BaSrSn2Se4 (P2/m)

The starting structure is a calculated one from the Alexandria database (agm004858063).

How was it computed?
The geometry is from r2SCAN (our DFT code, 500 eV cutoff) under symmetry constraints. Single-point runs followed with G0W0@HSE06 (VASP). Values from PBEsol (our DFT code) follow a separate relaxation.

Computing times, on virtual CPUs of a shared AMD EPYC server
Method | k-points | One run
r2SCAN (our DFT code) | 4×6×4 | 79 s on 1 CPU
PBEsol (our DFT code) | 4×6×4 | 52 s on 1 CPU
r2SCAN (our DFT code, second run) | 4×6×4 | 50 s on 1 CPU
OFR2 (VASP) | 4×6×4 | not given
DD-r2SCANH (VASP) | 2×4×2 | not given
HSE06 (VASP) | 2×4×2 | not given
G0W0@HSE06 (VASP) | 2×4×2 | not given
evGW0@r2SCAN (VASP) | 2×4×2 | not given
RPA@r2SCAN (VASP) | n/a | not given
One run is the wall time to compute the 8-atom cell from scratch, at fixed geometry with those k-points, plus any analysis of its bands, orbitals and charges, which differs between methods. One run of DD-r2SCANH (VASP) leaves out the run for its permittivity. Semilocal runs correct the energies, forces and stresses of HSE06 (VASP) for a coarse k-mesh, and a single run's time leaves them out. The RPA's time for a cell covers about twenty starts of its program, on the primitive cell and several k-meshes, which count as one run.

The G0W0@HSE06 gap is rough, as its basis and k-mesh aren't fully converged.

Where are the atoms?
The crystal is monoclinic (P2/m). Its primitive cell in POSCAR format:
BaSrSn2Se4
1.0
7.6875 0 0.0017
0 4.4336 0
-2.5566 0 7.2491
Se Sr Sn Ba
4 1 2 1
Direct
0.2537 0 0.74
0.7463 0 0.26
0.2621 0.5 0.2643
0.7379 0.5 0.7357
0.5 0.5 0
0 0.5 0.5
0.5 0 0.5
0 0 0

What does the calculation predict?
Property | r2SCAN | G0W0@HSE06 | PBEsol
Band gap (eV) | 1.31 | 1.83 | 0.92
Formation energy (eV/atom) | −1.334 | n/a | −1.200
Volume per atom (Å³) | 30.89 | n/a | 29.72
Bulk modulus (GPa) | n/a | n/a | 48
Harmonic-mean electron mass (m_e) | 0.245 | n/a | 0.208
Long-wavelength refractive index | 2.89 | n/a | n/a

In r2SCAN the gap is direct; the valence edge is mainly Se p and Sn s; the conduction edge is mainly Sn p. The self-consistent evGW0@r2SCAN in the program VASP gives a band gap of 1.64 eV.

What is known of its stability?
At 0 K, r2SCAN finds it unstable, with imaginary vibration at the zone centre (down to 38i cm⁻¹). The RPA's numerical error is about 5 meV per atom in a crystal with a clear gap and 15 in one without, or at times three times that, so it doesn't resolve smaller differences. In RPA@r2SCAN (VASP), at the r2SCAN geometry, this crystal's formation energy from the elements is −1.321 eV/atom.